Crystal record: KRuF6 (R-3)

This crystal was modelled from KOsF6 (R-3) by replacing Os by Ru.

Structure relaxed by PBEsol in the program GPAW. Also run on that structure: the hybrid HSE06 (VASP).

Computing times, on virtual CPUs of a shared Intel Xeon server
Method | k-points | One run
PBEsol (GPAW) | 5×5×5 | 2.4 min on 2 CPUs
r2SCAN (VASP) | 5×5×5 | not given
r2SCAN+SOC (VASP) | 5×5×5 | not given
DD-r2SCANH (VASP) | 3×3×3 | not given
HSE06 (VASP) | 3×3×3 | not given
One run is the wall time to compute the 8-atom cell from scratch, at fixed geometry with those k-points, plus any analysis of its bands, orbitals and charges, which differs between methods. One run of DD-r2SCANH (VASP) leaves out the run for its permittivity. Semilocal runs correct the energies, forces and stresses of HSE06 (VASP) for a coarse k-mesh, and a single run's time leaves them out.

The HSE06 k-mesh is coarse, which can put its gap about 0.05 eV off. Bulk KRuF6 was computed with parallel spins. At its relaxed geometry under PBEsol, one antiparallel start ends within 15 meV per magnetic atom, so the true order is left open.

The crystal is trigonal (R-3). Its primitive cell in extended XYZ format, in Å:
8
Lattice="3.7391 2.1588 2.4434 -3.7391 2.1588 2.4434 0 -4.3175 2.4434" pbc="T T T"
F -0.308 1.471 4.768
F 0.308 -1.471 2.563
F -1.12 -1.003 4.768
F 1.12 1.003 2.563
F 1.428 -0.468 4.768
F -1.428 0.468 2.563
K 0 0 0
Ru 0 0 3.665

Property | PBEsol | HSE06
Band gap (eV) | 1.12 | 3.63
Formation energy (eV/atom) | −2.133 | n/a
Spin moment per atom (μB) | 0.38 | 0.38
Volume per atom (Å³) | 14.79 | n/a

In PBEsol the valence edge is mainly Ru d and F p; the conduction edge is mainly Ru d and F p. The hybrid DD-r2SCANH in the program VASP disagrees on the band gap, giving 6.92 eV. LDA in the program VASP disagrees on the volume per atom, giving 12.93 Å³. The Bethe-Salpeter method HSE06+BSE in the program VASP has no result, as its attraction between an electron and a hole came out nearly as large as the gap, or larger. PBEsol+DMFT in the program w2dynamics has no result, as its self-consistent loop didn't settle.

The measured lattice constant a is 7.465 Å (quoted by Mazej et al., 2007), while PBEsol gives 7.478 Å. The measured lattice constant c is 7.414 Å (quoted by Mazej et al., 2007), while PBEsol gives 7.330 Å. The measured volume per atom is 14.91 Å³ (quoted by Mazej et al., 2007), while PBEsol gives 14.79 Å³.

At 0 K, PBEsol finds no imaginary vibration at the zone centre.